Ti3AgAl4 (P2/m)

The starting structure is that of Al (Fm-3m), with 3/8 of the Al replaced by Ti and 1/8 of the Al replaced by Ag in one ordered arrangement.

We optimised the atoms and lattice with plane-wave r2SCAN in our DFT code, keeping the symmetry. For comparison we relaxed it with PBEsol (our DFT code), the machine-learned potential PET-MAD-S 1.6 and the hybrid HSE06 (our DFT code).

Computing times, on virtual CPUs of a shared AMD EPYC server
Method | k-points | One run
r2SCAN (our DFT code) | 7×12×4 | 69 s on 1 CPU
r2SCAN (VASP) | 7×12×4 | not given
PBEsol (our DFT code) | 7×12×4 | 41 s on 1 CPU
MS-B86bl (VASP) | 7×12×4 | not given
r2SCAN+SOC (our DFT code) | 7×12×4 | 72 s on 2 CPUs
HSE06 (our DFT code) | 7×11×4 | 64 s on 4 CPUs
HISS (our DFT code) | 7×11×4 | 76 s on 4 CPUs
PET-MAD-S 1.6 | n/a | under 1 s on 1 CPU
One run is the wall time to compute the 8-atom cell from scratch, at fixed geometry with those k-points, plus any analysis of its bands, orbitals and charges, which differs between methods.

HSE06 tends to make a metal's bands too wide and its moments too large, so a GGA is often nearer to measurement. The density of states is a broadened average over interpolated bands, and can be 20% or more from the value at the Fermi level itself.

The crystal is monoclinic (P2/m). Its primitive cell in JSON:
{"lattice_angstrom": [[4.9277, 0.0, -0.0294], [0.0, 2.8325, 0.0], [-1.699, 0.0, 9.285]], "species": ["Al", "Al", "Al", "Al", "Ti", "Ti", "Ti", "Ag"], "fractional": [[0.7413, 0.5, 0.2501], [0.0, 0.5, 0.0], [0.2587, 0.5, 0.7499], [0.5, 0.5, 0.5], [0.2382, 0.0, 0.2559], [0.7618, 0.0, 0.7441], [0.0, 0.0, 0.5], [0.5, 0.0, 0.0]]}

At 0 K, PBEsol finds no imaginary vibration at the zone centre.

Property | Method and value
Formation energy (eV/atom) | r2SCAN gives −0.331, PBEsol gives −0.321, PET-MAD-S 1.6 gives −0.338, HSE06 gives −0.334
Bulk modulus (GPa) | PBEsol gives 118, PET-MAD-S 1.6 gives 107, HSE06 gives 115
Density of states within 0.4 eV of E_F (states/eV per atom) | r2SCAN gives 0.67, PBEsol gives 0.73, HSE06 gives 0.51
Shear modulus (GPa) | PBEsol gives 56, PET-MAD-S 1.6 gives 52, HSE06 gives 46

The force field EAM disagrees on the shear modulus, giving 22 GPa.